La5YAu4Ag2 (I4mm)

La5YAu4Ag2 was built from Y3Au2Zn (P4/mmm) by replacing 83.3% of the Y by La in an ordered pattern, then replacing Zn by Ag.

Structure relaxed by r2SCAN in our DFT code. Relaxed separately: the hybrid HSE06 (our DFT code), PBEsol (our DFT code) and the machine-learned potential MACE-MPA-0.

Computing times, on virtual CPUs of a shared AMD EPYC server
Method | k-points | One run
r2SCAN (our DFT code) | 6×6×6 | 2.5 min on 1 CPU
PBEsol (our DFT code) | 6×6×6 | 1.9 min on 1 CPU
OFR2 (VASP) | 6×6×6 | not given
r2SCAN+SOC (our DFT code) | 6×6×6 | 2.7 min on 4 CPUs
HSE06 (our DFT code) | 6×6×6 | 98 s on 16 CPUs
MACE-MPA-0 | n/a | under 1 s on 1 CPU
One run is the wall time to compute the 12-atom cell from scratch, at fixed geometry with those k-points, plus any analysis of its bands, orbitals and charges, which differs between methods.

HSE06 tends to make a metal's bands too wide and its moments too large, so a GGA is often nearer to measurement. The density of states is a broadened average over interpolated bands, and can be 20% or more from the value at the Fermi level itself.

data_La5YAu4Ag2
_symmetry_space_group_name_H-M 'I4mm'
_symmetry_Int_Tables_number 107
_cell_length_a 5.313
_cell_length_b 5.313
_cell_length_c 22.541
_cell_angle_alpha 90
_cell_angle_beta 90
_cell_angle_gamma 90
loop_
_atom_site_label
_atom_site_fract_x
_atom_site_fract_y
_atom_site_fract_z
Ag1 0 0.5 0.2447
La1 0 0 0.9998
La2 0 0 0.502
La3 0 0 0.1646
Y1 0 0 0.6631
La4 0 0 0.3366
La5 0 0 0.8333
Au1 0 0.5 0.0897
Au2 0 0.5 0.4159

Property | r2SCAN | HSE06 | PBEsol | MACE-MPA-0
Formation energy (eV/atom) | −0.661 | −0.636 | −0.585 | −0.629
Volume per atom (Å³) | 26.51 | 26.84 | 25.37 | 26.83
Bulk modulus (GPa) | n/a | n/a | 71 | 59
Density of states within 0.4 eV of E_F (states/eV per atom) | 0.84 | 0.67 | 0.93 | n/a
Shear modulus (GPa) | n/a | n/a | 19 | 18
Debye temperature from elasticity (K) | n/a | n/a | 161 | 157
Highest phonon at Γ (cm⁻¹) | 128 | n/a | 132 | 116

It has no band gap in r2SCAN. It has none in HSE06 either.

At 0 K, r2SCAN finds no imaginary vibration at the zone centre.